Crystal record: PbGe3 (Cmcm)

PbGe3 was modelled from SnGe3 (Cmcm; itself made from Ge by substitution) by replacing Sn by Pb.

The geometry is from PBE (GPAW, 550 eV cutoff) under symmetry constraints. Values from the machine-learned potential PET-OMat-S, r2SCAN (VASP) and LDA (VASP) follow a separate relaxation.

Computing times, on virtual CPUs of a shared server
Method | k-points | One run
PBE (GPAW) | 4×4×6 | 3.9 min on 2 CPUs
LDA (VASP) | 4×4×6 | not given
r2SCAN (VASP) | 4×4×6 | not given
PET-OMat-S | n/a | under 1 s on 1 CPU
One run is the wall time to compute the 8-atom cell from scratch, at fixed geometry with those k-points, plus any analysis of its bands, orbitals and charges, which differs between methods.

The crystal is orthorhombic (Cmcm). Its primitive cell in JSON:
{"lattice_angstrom": [[4.3076, -6.1503, 0.0], [4.3076, 6.1503, 0.0], [0.0, 0.0, 4.2935]], "species": ["Ge", "Ge", "Ge", "Ge", "Ge", "Ge", "Pb", "Pb"], "fractional": [[0.8195, 0.7061, 0.75], [0.1735, 0.8265, 0.75], [0.2939, 0.1805, 0.75], [0.7061, 0.8195, 0.25], [0.8265, 0.1735, 0.25], [0.1805, 0.2939, 0.25], [0.6879, 0.3121, 0.75], [0.3121, 0.6879, 0.25]]}

Property | PBE | PET-OMat-S | r2SCAN | LDA
Formation energy (eV/atom) | 0.143 | 0.154 | n/a | 0.173
Volume per atom (Å³) | 28.44 | 28.52 | 27.23 | 26.76
Bulk modulus (GPa) | 45 | 45 | n/a | 54
Shear modulus (GPa) | 25 | 24 | n/a | 27
Debye temperature from elasticity (K) | 219 | 215 | n/a | 224
Highest TO phonon at Γ (cm⁻¹) | 245 | 240 | 263 | 262

It has no band gap in PBE.

At 0 K, PBE finds no imaginary vibration at the zone centre. In PBE it is unstable against its elements.